Crystal record: Hg3ZnTe4 (P-4m2)

The starting structure is that of HgTe (F-43m), with 1/4 of the Hg replaced by Zn in one ordered arrangement.

LDA: plane-wave DFT (VASP), gave the structure
HSE06: hybrid DFT (PySCF), at the LDA geometry
PET-OMAD-S: machine-learned potential, relaxed for itself
r2SCAN: meta-GGA DFT (GPAW), relaxed for itself

Computing times, on virtual CPUs of a shared server
Method | k-points | One run
LDA (VASP) | 6×6×2 | not given
r2SCAN (GPAW) | 6×6×2 | 7.6 min on 8 CPUs
HSE06 (PySCF) | 3×3×1 | not given
PET-OMAD-S | n/a | under 1 s on 1 CPU
One run is the wall time to compute the 8-atom cell from scratch, at fixed geometry with those k-points, plus any analysis of its bands, orbitals and charges, which differs between methods.

Spin-orbit coupling is left out of the properties listed below, though the crystal holds Hg and Te.

The crystal is tetragonal (P-4m2). Its primitive cell in extended XYZ format, in Å:
8
Lattice="-4.4775 0 0 0 -4.4775 0 0 0 12.73" pbc="T T T"
Zn -2.239 -2.239 0
Te 0 -2.239 1.392
Te -2.239 0 4.71
Te 0 -2.239 8.02
Te -2.239 0 11.338
Hg 0 0 9.675
Hg 0 0 3.055
Hg -2.239 -2.239 6.365

Zn has 4 Te at 2.64 Å; Hg has 4 Te at 2.78 to 2.79 Å.

At 0 K, LDA finds no imaginary vibration at the zone centre.

Property | Method and value
Band gap (eV) | LDA gives 0.00, HSE06 gives 0.25
Formation energy (eV/atom) | LDA gives −0.193, PET-OMAD-S gives −0.194
Volume per atom (Å³) | LDA gives 31.90, PET-OMAD-S gives 32.87, r2SCAN gives 33.56
Bulk modulus (GPa) | LDA gives 49, PET-OMAD-S gives 42
Shear modulus (GPa) | LDA gives 17, PET-OMAD-S gives 14
Debye temperature from elasticity (K) | LDA gives 156, PET-OMAD-S gives 145

It has no band gap in LDA.